Trigonal Mn3CuV4O12 from first principles

The starting structure is that of NaV4Mn3O12 (R-3), with Na replaced by Cu.

Method
VASP relaxed the atoms and the lattice in PBE+U, with PBE PAW potentials (O, V_pv, Mn_pv, Cu), a 520 eV cutoff, Gaussian smearing of 0.05 eV, U = 3.25 eV on V d, U = 3.9 eV on Mn d and 4×4×4 k-points along the computed cell's own vectors. r2SCAN was run once at that geometry, with no U, from the same starting spins. The spins are collinear and spin–orbit coupling is left out, so no moment has an orbital part. An atom's moment is the part within a sphere round it, so the atoms' moments needn't add up to the cell's. In a test, such moments on V to Ni lay typically 0.2 to 0.4 μB from measured ordered moments. In a test, a search of spin orders like the one below ended with antiparallel spins for three in four known antiferromagnets, and with parallel ones for seven in eight ferromagnets.

Computing times, on virtual CPUs of a shared server
Method | k-points | Work | Runs | Total CPU time
PBE+U (VASP) | 4×4×4 | 1 cell of 20 atoms, relaxed | 7 | 7.6 h
r2SCAN (VASP) | 4×4×4 | 1 cell of 20 atoms, fixed geometry | 1 | 35 min
A total includes any relaxation, mostly from another method's geometry, and further runs for band edges, spin states, other properties or references, whose cells and meshes can differ.

A machine-learned potential finds that the relaxed structure, once disturbed, distorts and gains about 8 meV per atom or more. The relaxed crystal lies within 0.1 Å of the higher symmetry Im-3. In a test of crystals so near a higher symmetry, about one in twenty had stopped over 1 meV per atom short of its minimum. In a metal, r2SCAN tends to overstate moments. The PBE+U formation energy is against the pure elements, each relaxed by the same method but with no U on V or Mn. It includes the fitted corrections of Wang et al. (2021) that the Materials Project uses: −0.687 eV for each O, −1.700 eV for each V and −1.668 eV for each Mn. In a test on known compounds, such values lay typically 0.05 eV per atom from measured enthalpies, and over 0.18 in one case of ten. It doesn't show whether the crystal is stable against other compounds.

Structure
The crystal is trigonal, R-3 (No. 148, hexagonal axes), with a = 10.586 Å, c = 6.450 Å. These and the sites are of the conventional cell, and the computed one has 20 atoms.

Element | Site | Position | Spin moment in PBE+U (μB) | Spin moment in r2SCAN (μB)
O | 18f | 0.1681, 0.0210, 0.3260 | −0.06 | −0.05
O | 18f | 0.2247, 0.2663, 0.0868 | −0.06 | −0.04
V | 3b | 0, 0, 1/2 | 1.77 | 1.64
V | 9d | 0, 1/2, 1/2 | 1.35 | 1.37
Mn | 9e | 0, 1/2, 0 | 4.11 | 4.00
Cu | 3a | 0, 0, 0 | −0.10 | −0.08

Results
Net spin moment of the 20-atom cell: PBE+U gives 18.00 μB, r2SCAN gives 18.00 μB
Formation energy: PBE+U gives −2.116 eV/atom
Volume: PBE+U gives 10.43 Å³ per atom

In PBE+U the state given has parallel spins, and no gap or one of under 0.1 eV. Its spins started with sizes of 3 μB on V, 5 μB on Mn and 1 μB on Cu. The crystal was first relaxed from a start with parallel spins, and two other patterns of signs were then tried at that geometry. The first state is the one given. The nearest other had antiparallel spins that don't cancel, with a net moment of 5.26 μB for this cell, and lay 58 meV per atom of Mn or V above it. An order that wasn't tried may lie lower. The relaxation kept the symmetry of the atoms and their starting spins. Any distortions of under 0.02 Å were then averaged out.